Ta2WHfSi2 (Fmm2)

Ta2WHfSi2 was derived from Ta2WMoSi2 (Fmm2; itself made from Ta2Si by substitution) by replacing Mo by Hf.

Structure relaxed by r2SCAN in a DFT program. Relaxed separately: the hybrid HSE06.

Computing times, on virtual CPUs of a shared AMD EPYC server
Method | k-points | One run
r2SCAN | 10×10×10 | 2.1 min on 1 CPU
r2SCAN+SOC | 10×10×10 | 3.2 min on 2 CPUs
HSE06 | 8×8×8 | 1.7 min on 6 CPUs
One run is the wall time to compute the 6-atom cell from scratch, at fixed geometry with those k-points, plus any analysis of its bands, orbitals and charges, which differs between methods.

The plasma energy is the unscreened one, from the bands' slopes on the Fermi surface, which was sampled on a fine grid of its own, and not on the k-mesh. It is not the plasmon's energy, which is shifted by transitions between bands. Among metals that have been measured, Drude fits to optical data mostly come within 10% of such values for simple and noble metals. They are up to about 40% lower for transition metals and their compounds, and lower still for strongly correlated ones. The mean over directions is a root mean square. Spin-orbit coupling can matter with Hf, Ta and W: in tests on metals with 5d elements, it lowered the plasma energy by 5% typically and 17% at most. The resistivity is only the part that phonons cause in a perfect, ordered crystal, by the Boltzmann equation with harmonic phonons and no thermal expansion. In tests, half of 74 compounds measured 1.1 to 2 times r2SCAN's value, or 1.2 to 2.1 times PBEsol's, in part from their defects. A quarter measured more, carbides often several times as much, and a few about a third less than was computed. Spin-orbit coupling is left out, and can matter with Hf or Ta or W: in tests with Ta, W, Re, Ir and Pt, leaving it out put the resistivity 4 to 36% low. The mean over directions is the inverse of the mean conductivity, and is near a polycrystal's value. HSE06 tends to make a metal's bands too wide and its moments too large, so a GGA is often nearer to measurement.

Property | Method and value
Formation energy (eV/atom) | r2SCAN gives −0.515, HSE06 gives −0.539
Volume per atom (Å³) | r2SCAN gives 16.11, HSE06 gives 16.11
Resistivity from phonons at 300 K (mean over directions), in μΩ cm | r2SCAN gives 41.0
Drude plasma energy (mean over directions), in eV | r2SCAN gives 3.43

It has no band gap in r2SCAN, and the states at the Fermi level are mainly Ta d and W d. It has none in HSE06 either.

At 0 K, r2SCAN finds no imaginary vibration in a supercell of 384 atoms.

The crystal is orthorhombic (Fmm2). Its primitive cell in JSON:
{"lattice_angstrom": [[0.0, 4.3777, 4.3657], [2.5295, 0.0, 4.3657], [2.5295, 4.3777, 0.0]], "species": ["Si", "Si", "Hf", "Ta", "Ta", "W"], "fractional": [[0.2539, 0.2539, 0.2461], [0.7539, 0.7539, 0.7461], [0.1568, 0.1568, 0.8432], [0.34, 0.6663, 0.3337], [0.6663, 0.34, 0.66], [0.829, 0.829, 0.171]]}